BaNi3Cu2 (P6/mmm)

BaNi3Cu2 was derived from BaNi3Zn2 (P6/mmm) by replacing Zn by Cu.

Method
The geometry is from r2SCAN (our DFT code, 500 eV cutoff) under symmetry constraints. Values from the hybrid HSE06 (our DFT code) follow a separate relaxation.

Computing times, on virtual CPUs of a shared AMD EPYC server
Method | k-points | One run
r2SCAN (our DFT code) | 8×8×9 | 37 s on 1 CPU
LAK (VASP) | 8×8×9 | not given
TM (VASP) | 8×8×9 | not given
HSE06 (our DFT code) | 7×7×7 | 41 s on 4 CPUs
HSE12s (our DFT code) | 7×7×7 | 45 s on 4 CPUs
PBEsol+DMFT (w2dynamics) | 14×12×12 | not given
One run is the wall time to compute the 6-atom cell from scratch, at fixed geometry with those k-points, plus any analysis of its bands, orbitals and charges, which differs between methods. DMFT's k-points and times are for primitive cells, which can have fewer atoms, and one run covers its bands and all the iterations of its loop.

The properties listed below are for a state with no moment on Ni. The plasma energy is the unscreened one, from the bands' slopes on the Fermi surface, which was sampled on a fine grid of its own, and not on the k-mesh. It is not the plasmon's energy, which is shifted by transitions between bands. Among metals that have been measured, Drude fits to optical data mostly come within 10% of such values for simple and noble metals. They are up to about 40% lower for transition metals and their compounds, and lower still for strongly correlated ones. The mean over directions is a root mean square. The resistivity is only the part that phonons cause in a perfect, ordered crystal, by the Boltzmann equation with harmonic phonons and no thermal expansion. In tests, half of 74 compounds measured 1.1 to 2 times r2SCAN's value, or 1.2 to 2.1 times PBEsol's, in part from their defects. A quarter measured more, carbides often several times as much, and a few about a third less than was computed. The mean over directions is the inverse of the mean conductivity, and is near a polycrystal's value. HSE06 tends to make a metal's bands too wide and its moments too large, so a GGA is often nearer to measurement.

Structure
data_BaNi3Cu2
_symmetry_space_group_name_H-M 'P6/mmm'
_symmetry_Int_Tables_number 191
_cell_length_a 5.202
_cell_length_b 5.202
_cell_length_c 3.913
_cell_angle_alpha 90
_cell_angle_beta 90
_cell_angle_gamma 120
loop_
_atom_site_label
_atom_site_fract_x
_atom_site_fract_y
_atom_site_fract_z
Ni1 0 0.5 0.5
Cu1 0.3333 0.6667 0
Ba1 0 0 0

Properties
Property | Method and value
Formation energy (eV/atom) | r2SCAN gives 0.079, HSE06 gives 0.093
Volume per atom (Å³) | r2SCAN gives 15.29, HSE06 gives 15.55
Resistivity from phonons at 300 K (mean over directions), in μΩ cm | r2SCAN gives 23.4
Drude plasma energy (mean over directions), in eV | r2SCAN gives 2.72

It has no band gap in r2SCAN, and the states at the Fermi level are mainly Ni d. It has none in HSE06 or HSE12s either. Dynamical mean-field theory (PBEsol+DMFT in w2dynamics; U = 8.5 eV and J = 0.93 eV on Ni d) describes the paramagnet at 600 K. Such results depend on U and J. The paramagnet is a Fermi liquid. It has a mass enhancement of 1.9 and no large unscreened d moment.

Stability
At 0 K, r2SCAN finds no imaginary vibration in a supercell of 96 atoms. In r2SCAN it is unstable against its elements.